Relaxed structures: Si13C

One point defect at a time was put into Si13C: Si vacancy (site 1 of 7); Si vacancy (site 4 of 7). The perfect cell has 28 atoms. Its lattice was held, and the atoms relaxed.

Si13C (Imm2), relaxed in r2SCAN+rVV10:
{"group": "Imm2", "cell": {"a": 3.729, "b": 26.293, "c": 5.269}, "sites": [["C", "2a", 0, 0, 0.7351], ["Si", "2b", 0, 0.5, 0.4333], ["Si", "4d", 0, 0.0587, 0.5157], ["Si", "4d", 0, 0.1357, 0.751], ["Si", "4d", 0, 0.2109, 0.5118], ["Si", "4d", 0, 0.2854, 0.7537], ["Si", "4d", 0, 0.3598, 0.5131], ["Si", "4d", 0, 0.4355, 0.7454]]}

A neutral Si vacancy (site 1 of 7) in Si13C (Imm2), 28-atom cell, relaxed in r2SCAN:
27
Lattice="-3.7353 0 5.2743 -3.7353 0 -5.2743 1.8676 -13.1492 2.6372" pbc="T T T"
Si -3.728 -1.336 -3.872
Si -3.725 -3.418 -2.642
Si -1.851 -7.67 -1.289
Si -1.819 -3.591 -1.31
Si -1.861 -11.813 -1.235
C -5.978 0 -1.155
C -1.495 0 -1.137
Si -1.842 -5.62 -0.051
Si -5.627 -5.528 -0.086
Si -5.675 -1.511 -0.129
Si -1.796 -1.522 -0.114
Si -1.858 -9.731 -0.005
Si -3.783 -9.608 1.298
Si 0.048 -9.558 1.327
Si -3.751 -5.648 1.269
Si 0.016 -5.479 1.348
Si -3.743 -1.648 1.269
Si -3.808 -11.638 2.508
Si 0.072 -11.627 2.523
Si -3.743 -3.659 2.49
Si -3.759 -7.621 2.552
Si 0.026 -7.529 2.586
Si -3.741 0 2.972
Si -1.875 -11.501 3.907
Si -1.883 -7.501 3.906
Si -1.915 -3.542 3.935
Si -1.875 -9.49 5.127

A neutral Si vacancy (site 1 of 7) in Si13C (Imm2), 28-atom cell, relaxed in PBEsol:
27
Lattice="-3.724 0 5.257 -3.724 0 -5.257 1.862 -13.137 2.6285" pbc="T T T"
Si -3.715 -1.308 -3.839
Si -3.71 -3.396 -2.629
Si -1.842 -7.676 -1.268
Si -1.806 -3.587 -1.295
Si -1.853 -11.829 -1.21
C -5.943 0 -1.174
C -1.507 0 -1.149
Si -5.616 -5.517 -0.093
Si -5.664 -1.502 -0.132
Si -1.785 -1.514 -0.111
Si -1.848 -9.741 -0.001
Si -1.829 -5.619 -0.05
Si -3.779 -9.606 1.292
Si 0.056 -9.55 1.334
Si -3.743 -5.647 1.263
Si -3.735 -1.637 1.256
Si 0.02 -5.461 1.361
Si -3.802 -11.635 2.496
Si 0.077 -11.623 2.517
Si -3.754 -7.62 2.536
Si -3.736 -3.652 2.467
Si 0.033 -7.518 2.579
Si -3.732 0 2.964
Si -1.873 -11.5 3.885
Si -1.881 -7.49 3.892
Si -1.917 -3.531 3.921
Si -1.874 -9.485 5.095

A neutral Si vacancy (site 4 of 7) in Si13C (Imm2), 28-atom cell, spin-polarized, relaxed in r2SCAN:
27
Lattice="-3.7353 0 5.2743 -3.7353 0 -5.2743 1.8676 -13.1492 2.6372" pbc="T T T"
Si -3.67 -1.813 -3.77
Si -3.648 -3.869 -2.529
Si -3.731 -0.034 -2.215
Si -1.864 -7.356 -1.534
Si -1.859 -11.442 -1.266
C -5.596 -0.042 -1.171
C -1.876 -0.054 -1.114
Si -1.859 -5.114 -0.658
Si -1.862 -9.364 -0.173
Si -5.601 -5.581 -0.018
Si -5.601 -1.598 -0.009
Si -1.876 -1.531 0.164
Si -3.575 -5.559 1.12
Si -0.152 -5.544 1.126
Si -3.7 -9.576 1.27
Si -0.036 -9.566 1.283
Si -3.808 -1.84 1.517
Si -3.666 -7.549 2.438
Si -0.068 -7.536 2.445
Si -3.723 -11.612 2.571
Si -0.013 -11.606 2.607
Si -3.822 -3.895 2.749
Si -3.743 -0.065 3.073
Si -1.869 -7.507 3.91
Si -1.878 -11.496 4.04
Si -1.867 -3.616 4.004
Si -1.873 -9.47 5.2

A neutral Si vacancy (site 4 of 7) in Si13C (Imm2), 28-atom cell, spin-polarized, relaxed in PBEsol (doubtful):
27
Lattice="-3.724 0 5.257 -3.724 0 -5.257 1.862 -13.137 2.6285" pbc="T T T"
Si -3.642 -1.834 -3.755
Si -3.589 -3.887 -2.482
Si -3.742 -0.042 -2.189
Si -1.86 -7.296 -1.524
Si -1.855 -11.446 -1.261
C -5.581 -0.048 -1.193
C -1.869 -0.111 -1.135
Si -1.853 -5.002 -0.7
Si -1.86 -9.339 -0.192
Si -5.583 -5.565 -0.003
Si -5.583 -1.593 -0.028
Si -1.872 -1.471 0.232
Si -3.529 -5.539 1.103
Si -0.184 -5.528 1.11
Si -3.688 -9.572 1.269
Si -0.039 -9.575 1.276
Si -3.813 -1.862 1.515
Si -3.655 -7.527 2.422
Si -0.07 -7.524 2.427
Si -3.711 -11.615 2.554
Si -0.014 -11.637 2.592
Si -3.855 -3.913 2.775
Si -3.71 -0.08 3.087
Si -1.865 -7.491 3.904
Si -1.87 -11.517 4.028
Si -1.861 -3.608 3.969
Si -1.866 -9.473 5.171

A neutral Si vacancy (site 4 of 7) in Si13C (Imm2), 28-atom cell, spin-polarized, relaxed in r2SCAN+rVV10:
27
Lattice="-3.7289 0 5.2694 -3.7289 0 -5.2694 1.8645 -13.1466 2.6347" pbc="T T T"
Si -3.663 -1.816 -3.766
Si -3.634 -3.869 -2.521
Si -3.725 -0.035 -2.211
Si -1.861 -7.344 -1.532
Si -1.855 -11.439 -1.263
C -5.587 -0.042 -1.172
C -1.873 -0.061 -1.114
Si -1.855 -5.09 -0.67
Si -1.859 -9.357 -0.177
Si -5.591 -5.578 -0.016
Si -5.592 -1.597 -0.009
Si -1.873 -1.547 0.157
Si -3.563 -5.554 1.119
Si -0.157 -5.54 1.125
Si -3.693 -9.575 1.27
Si -0.037 -9.568 1.285
Si -3.802 -1.843 1.517
Si -3.658 -7.546 2.433
Si -0.069 -7.534 2.441
Si -3.717 -11.611 2.568
Si -0.014 -11.61 2.605
Si -3.823 -3.896 2.752
Si -3.737 -0.068 3.072
Si -1.867 -7.504 3.909
Si -1.875 -11.498 4.039
Si -1.864 -3.613 4.001
Si -1.87 -9.469 5.194
